Relaxed structures: SnGe3Te4

Superlattices of SnGe3Te4 and SnGe3Se4 were built with (001) interfaces. Each has n planes of Te and then n of Se, and n was varied. Indices refer to the conventional cell of the ordered crystal (Cm). On the hexagonal axes of the simpler crystal in which Ge and Te aren't told apart, (001) is of the type {0001}. Each stands free: its atoms and lattice relaxed, so the two kinds of layer share one in-plane lattice. The two pure crystals are given unstrained, in the same structure.

SnGe3Te2Se2 (R3m), 2 + 2 superlattice, relaxed in r2SCAN (VASP):
{"group": "R3m", "cell": {"a": 4.135, "c": 43.468}, "sites": [["Ge", "3a", 0, 0, 0.013], ["Ge", "3a", 0, 0, 0.2613], ["Ge", "3a", 0, 0, 0.756], ["Se", "3a", 0, 0, 0.1372], ["Se", "3a", 0, 0, 0.3941], ["Sn", "3a", 0, 0, 0.5043], ["Te", "3a", 0, 0, 0.6454], ["Te", "3a", 0, 0, 0.8938]]}

SnGe3Te2Se2 (Cm), 4 + 4 superlattice, relaxed in PBEsol (VASP):
{"group": "Cm", "cell": {"a": 7.28, "b": 4.114, "c": 26.936, "beta": 94.52}, "sites": [["Ge", "2a", 0.0022, 0.5, 0.4842], ["Ge", "2a", 0.0084, 0, 0.0149], ["Ge", "2a", 0.1261, 0.5, 0.8868], ["Ge", "2a", 0.1318, 0, 0.3717], ["Ge", "2a", 0.3699, 0.5, 0.6125], ["Ge", "2a", 0.3826, 0, 0.1274], ["Se", "2a", 0.0277, 0, 0.1824], ["Se", "2a", 0.1576, 0.5, 0.0687], ["Se", "2a", 0.2776, 0.5, 0.4263], ["Se", "2a", 0.4055, 0, 0.3127], ["Sn", "2a", 0.2408, 0, 0.7498], ["Sn", "2a", 0.2437, 0.5, 0.2495], ["Te", "2a", 0.0321, 0.5, 0.6747], ["Te", "2a", 0.1574, 0, 0.5472], ["Te", "2a", 0.291, 0, 0.9487], ["Te", "2a", 0.4147, 0.5, 0.8214]]}

SnGe3Se4 (Cm), relaxed in PBEsol (VASP):
{"group": "Cm", "cell": {"a": 7.036, "b": 3.983, "c": 13.345, "beta": 100.8}, "sites": [["Ge", "2a", 0.0056, 0, 0.0005], ["Ge", "2a", 0.2482, 0.5, 0.241], ["Ge", "2a", 0.2555, 0, 0.7599], ["Se", "2a", 0.0935, 0, 0.3659], ["Se", "2a", 0.1005, 0.5, 0.8844], ["Se", "2a", 0.3473, 0, 0.1254], ["Se", "2a", 0.3525, 0.5, 0.6437], ["Sn", "2a", 0.4918, 0, 0.5003]]}
